Computed properties of InGaAl2Se5S (Pm)

InGaAl2Se5S was derived from InGaAl2O6 (Pm; itself made from Al2O3 by substitution) by replacing O by Se, then replacing 16.7% of the Se by S in an ordered pattern.

Method
The geometry is from PBEsol (GPAW, 550 eV cutoff) under symmetry constraints. Single-point runs followed with the hybrid HSE06 (VASP). Values from the machine-learned potential PET-OMat-S follow a separate relaxation.

Computing times, on virtual CPUs of a shared server
Method | k-points | One run
PBEsol (GPAW) | 4×7×3 | 4.3 min on 2 CPUs
r2SCAN+D3(BJ) (VASP) | 4×7×3 | not given
HSE06 (VASP) | 3×4×2 | not given
PET-OMat-S | n/a | under 1 s on 1 CPU
One run is the wall time to compute the 10-atom cell from scratch, at fixed geometry with those k-points, plus any analysis of its bands, orbitals and charges, which differs between methods.

The formation energy's elemental references include the S8 molecule.

Properties
Property | Method and value
Band gap (eV) | PBEsol gives 0.68, HSE06 gives 1.69
Formation energy (eV/atom) | PBEsol gives −0.645, PET-OMat-S gives −0.673
Volume per atom (Å³) | PBEsol gives 25.29, PET-OMat-S gives 27.20
Bulk modulus (GPa) | PET-OMat-S gives 23
Harmonic-mean electron mass (m_e) | PBEsol gives 0.257
Harmonic-mean hole mass (m_e) | PBEsol gives 0.72

In PBEsol the gap is direct; the valence edge is mainly Se p.

Stability
At 0 K, PET-OMat-S finds no imaginary vibration in a supercell of 80 atoms. Its PBEsol energy of mixing from InGaAl2Se6 and InGaAl2S6 in the Pm structure is +12 meV/atom.

Structure
The crystal is monoclinic (Pm). Its primitive cell in extended XYZ format, in Å:
10
Lattice="-0.0207 0 -6.0602 0 3.8039 0 10.9727 0 0.0105" pbc="T T T"
S 7.65 1.902 -0.758
Se 0.158 0 -1.264
Se 3.76 0 -1.088
Se 9.142 0 -3.898
Se 1.589 1.902 -4.112
Se 5.19 1.902 -4.297
Al 3.571 1.902 -2.626
Al 1.761 0 -5.652
Ga 8.997 0 -0.263
In 7.467 1.902 -3.266